Y3Si2 (P4/mbm)

Y3Si2 was modelled from Sc3Si2 (P4/mbm) by replacing Sc by Y.

The geometry is from r2SCAN (500 eV cutoff) under symmetry constraints. Values from the hybrid HSE06 follow a separate relaxation.

Computing times, on virtual CPUs of a shared AMD EPYC server
Method | k-points | One run
r2SCAN | 4×4×8 | 31 s on 1 CPU
r2SCAN+SOC | 4×4×8 | 40 s on 2 CPUs
HISS | 4×4×8 | 57 s on 4 CPUs
HSE06 | 4×4×8 | 53 s on 4 CPUs
One run is the wall time to compute the 10-atom cell from scratch, at fixed geometry with those k-points, plus any analysis of its bands, orbitals and charges, which differs between methods.

The resistivity is only the part that phonons cause in a perfect, ordered crystal, by the Boltzmann equation with harmonic phonons and no thermal expansion. In tests, half of 74 compounds measured 1.1 to 2 times r2SCAN's value, or 1.2 to 2.1 times PBEsol's, in part from their defects. A quarter measured more, carbides often several times as much, and a few about a third less than was computed. With a mean free path under about 3 nm a real metal's resistivity begins to saturate. That is left out, and may be why PBEsol puts titanium's and vanadium's about 25% high. Vanadium's is 60% high in r2SCAN, which makes its coupling too strong. The mean over directions is the inverse of the mean conductivity, and is near a polycrystal's value. HSE06 tends to make a metal's bands too wide and its moments too large, so a GGA is often nearer to measurement.

The crystal is tetragonal (P4/mbm). Its primitive cell in JSON:
{"lattice_angstrom": [[7.4961, 0.0, 0.0], [0.0, 7.4961, 0.0], [0.0, 0.0, 4.2451]], "species": ["Si", "Si", "Si", "Si", "Y", "Y", "Y", "Y", "Y", "Y"], "fractional": [[0.3838, 0.8838, 0.0], [0.6162, 0.1162, 0.0], [0.1162, 0.3838, 0.0], [0.8838, 0.6162, 0.0], [0.0, 0.0, 0.0], [0.5, 0.5, 0.0], [0.1756, 0.6756, 0.5], [0.8244, 0.3244, 0.5], [0.3244, 0.1756, 0.5], [0.6756, 0.8244, 0.5]]}

Formation energy (eV/atom): r2SCAN gives −0.798, HSE06 gives −0.812
Volume per atom (Å³): r2SCAN gives 23.85, HSE06 gives 23.76
Resistivity from phonons at 300 K (mean over directions), in μΩ cm: r2SCAN gives 93.4
Bulk modulus (GPa): HSE06 gives 80

It has no band gap in r2SCAN, and the states at the Fermi level are mainly Y d. It has none in HISS or HSE06 either.

At 0 K, r2SCAN finds no imaginary vibration in a supercell of 120 atoms.